Relaxed structures: TiWSn4

Biaxial strain was applied to TiWSn4 in the (001) plane. Positive strain is tensile. Indices refer to the conventional cell of the ordered crystal (Fdd2). The atoms and the rest of the lattice relaxed, so that the only stress is the imposed one.

TiWSn4 (Fdd2), relaxed in PBE (CP2K):
{"group": "Fdd2", "cell": {"a": 5.653, "b": 9.713, "c": 19.236}, "sites": [["Sn", "8a", 0, 0, 0.0812], ["Sn", "8a", 0, 0, 0.9188], ["Sn", "16b", 0.0046, 0.3323, 0], ["Ti", "8a", 0, 0, 0.6274], ["W", "8a", 0, 0, 0.3725]]}

TiWSn4 (Fdd2), +1.5% biaxial strain in the (001) plane, relaxed in PBEsol (VASP):
{"group": "Fdd2", "cell": {"a": 5.626, "b": 9.699, "c": 18.665}, "sites": [["Sn", "8a", 0, 0, 0.0825], ["Sn", "8a", 0, 0, 0.9178], ["Sn", "16b", 0.0043, 0.3312, 0.9999], ["Ti", "8a", 0, 0, 0.6271], ["W", "8a", 0, 0, 0.3728]]}

TiWSn4 (Fdd2), +1.5% biaxial strain in the (001) plane, relaxed in PBE (CP2K):
{"group": "Fdd2", "cell": {"a": 5.738, "b": 9.859, "c": 19.047}, "sites": [["Sn", "8a", 0, 0, 0.0819], ["Sn", "8a", 0, 0, 0.9179], ["Sn", "16b", 0.0043, 0.1682, 0.5001], ["Ti", "8a", 0, 0, 0.3726], ["W", "8a", 0, 0, 0.6275]]}

TiWSn4 (Fdd2), +3% biaxial strain in the (001) plane, relaxed in PBEsol (VASP):
{"group": "Fdd2", "cell": {"a": 5.709, "b": 9.842, "c": 18.48}, "sites": [["Sn", "8a", 0, 0, 0.0829], ["Sn", "8a", 0, 0, 0.9166], ["Sn", "16b", 0.0037, 0.1698, 0.5002], ["Ti", "8a", 0, 0, 0.3731], ["W", "8a", 0, 0, 0.627]]}

TiWSn4 (Fdd2), +3% biaxial strain in the (001) plane, relaxed in PBE (CP2K):
{"group": "Fdd2", "cell": {"a": 5.823, "b": 10.005, "c": 18.863}, "sites": [["Sn", "8a", 0, 0, 0.0825], ["Sn", "8a", 0, 0, 0.9171], ["Sn", "16b", 0.0037, 0.1689, 0.5002], ["Ti", "8a", 0, 0, 0.3727], ["W", "8a", 0, 0, 0.6274]]}

TiWSn4 (Fdd2), +4.5% biaxial strain in the (001) plane, relaxed in PBEsol (VASP):
{"group": "Fdd2", "cell": {"a": 5.792, "b": 9.985, "c": 18.288}, "sites": [["Sn", "8a", 0, 0, 0.0835], ["Sn", "8a", 0, 0, 0.9159], ["Sn", "16b", 0.0029, 0.1713, 0.5003], ["Ti", "8a", 0, 0, 0.3734], ["W", "8a", 0, 0, 0.6266]]}

TiWSn4 (Fdd2), +4.5% biaxial strain in the (001) plane, relaxed in PBE (CP2K):
{"group": "Fdd2", "cell": {"a": 5.907, "b": 10.151, "c": 18.675}, "sites": [["Sn", "8a", 0, 0, 0.0835], ["Sn", "8a", 0, 0, 0.917], ["Sn", "16b", 0.0027, 0.33, 0.9997], ["Ti", "8a", 0, 0, 0.6271], ["W", "8a", 0, 0, 0.3728]]}

TiWSn4 (Fdd2), +4.5% biaxial strain in the (001) plane, other dimensions held, relaxed in PBEsol (VASP):
{"group": "Fdd2", "cell": {"a": 5.792, "b": 9.985, "c": 18.858}, "sites": [["Sn", "8a", 0, 0, 0.0835], ["Sn", "8a", 0, 0, 0.9161], ["Sn", "16b", 0.0029, 0.1682, 0.5002], ["Ti", "8a", 0, 0, 0.3725], ["W", "8a", 0, 0, 0.6275]]}

TiWSn4 (Fdd2), +4.5% biaxial strain in the (001) plane, other dimensions held, relaxed in PBE (CP2K):
{"group": "Fdd2", "cell": {"a": 5.907, "b": 10.151, "c": 19.237}, "sites": [["Sn", "8a", 0, 0, 0.0834], ["Sn", "8a", 0, 0, 0.917], ["Sn", "16b", 0.003, 0.3326, 0.9998], ["Ti", "8a", 0, 0, 0.6278], ["W", "8a", 0, 0, 0.3721]]}
